Relaxed structures: MgZr2Rh

Films of MgZr2Rh with (110) faces were cut to different thicknesses. Each has the bulk's composition, and bare surfaces. The in-plane lattice was held at the bulk's, and all atoms relaxed.

The (110) surface of MgZr2Rh (P4mm), 4.6 Å film, relaxed in r2SCAN (VASP):
8
Lattice="7.4396 0 0 0 4.5952 0 0 0 15.2807" pbc="T T F"
Zr 3.04 2.298 6.505
Mg 7.402 2.298 6.545
Rh 1.697 0 6.629
Zr 5.209 0 6.661
Zr 5.209 2.298 8.619
Mg 7.402 0 8.735
Rh 1.697 2.298 8.651
Zr 3.04 0 8.776

The (110) surface of MgZr2Rh (P4mm), 4.6 Å film, relaxed in PBEsol (VASP):
8
Lattice="7.3705 0 0 0 4.5612 0 0 0 15.2807" pbc="T T F"
Zr 3.03 2.281 6.491
Mg 7.327 2.281 6.505
Rh 1.685 0 6.659
Zr 5.145 0 6.678
Rh 1.685 2.281 8.622
Zr 5.145 2.281 8.603
Zr 3.03 0 8.79
Mg 7.327 0 8.775

The (110) surface of MgZr2Rh (P4mm), 6.8 Å film, relaxed in r2SCAN (VASP):
12
Lattice="7.4396 0 0 0 4.5952 0 0 0 17.5614" pbc="T T F"
Zr 3.036 2.298 6.498
Mg 7.398 2.298 6.483
Rh 1.682 0 6.592
Zr 5.197 0 6.626
Mg 0.02 0 8.781
Zr 3.103 0 8.781
Rh 1.634 2.298 8.781
Zr 5.22 2.298 8.781
Zr 5.197 0 10.936
Rh 1.682 0 10.97
Zr 3.036 2.298 11.064
Mg 7.398 2.298 11.078

The (110) surface of MgZr2Rh (P4mm), 6.8 Å film, relaxed in PBEsol (VASP):
12
Lattice="7.3705 0 0 0 4.5612 0 0 0 17.5614" pbc="T T F"
Zr 3.018 2.281 6.516
Mg 7.319 2.281 6.47
Rh 1.684 0 6.604
Zr 5.122 0 6.642
Mg 0.01 0 8.781
Zr 3.088 0 8.781
Rh 1.628 2.281 8.781
Zr 5.177 2.281 8.781
Zr 5.122 0 10.92
Rh 1.684 0 10.957
Zr 3.018 2.281 11.046
Mg 7.319 2.281 11.091

The (110) surface of MgZr2Rh (P4mm), 9.1 Å film, relaxed in r2SCAN (VASP):
16
Lattice="7.4396 0 0 0 4.5952 0 0 0 19.8421" pbc="T T F"
Zr 3.024 2.298 6.477
Mg 7.416 2.298 6.467
Rh 1.641 0 6.608
Zr 5.258 0 6.619
Zr 3.105 0 8.746
Rh 1.62 2.298 8.729
Zr 5.188 2.298 8.709
Mg 0.005 0 8.781
Rh 1.62 0 11.113
Zr 5.188 0 11.133
Mg 0.005 2.298 11.061
Zr 3.105 2.298 11.096
Rh 1.641 2.298 13.234
Zr 5.258 2.298 13.223
Zr 3.024 0 13.365
Mg 7.416 0 13.375

The (110) surface of MgZr2Rh (P4mm), 9.1 Å film, relaxed in PBEsol (VASP):
16
Lattice="7.3705 0 0 0 4.5612 0 0 0 19.8421" pbc="T T F"
Mg 7.335 2.281 6.45
Zr 3.005 2.281 6.503
Rh 1.648 0 6.638
Zr 5.173 0 6.634
Rh 1.617 2.281 8.737
Zr 5.143 2.281 8.704
Zr 3.094 0 8.77
Mg 7.361 0 8.789
Rh 1.617 0 11.106
Zr 5.143 0 11.138
Zr 3.094 2.281 11.072
Mg 7.361 2.281 11.053
Rh 1.648 2.281 13.204
Zr 5.173 2.281 13.208
Zr 3.005 0 13.339
Mg 7.335 0 13.392
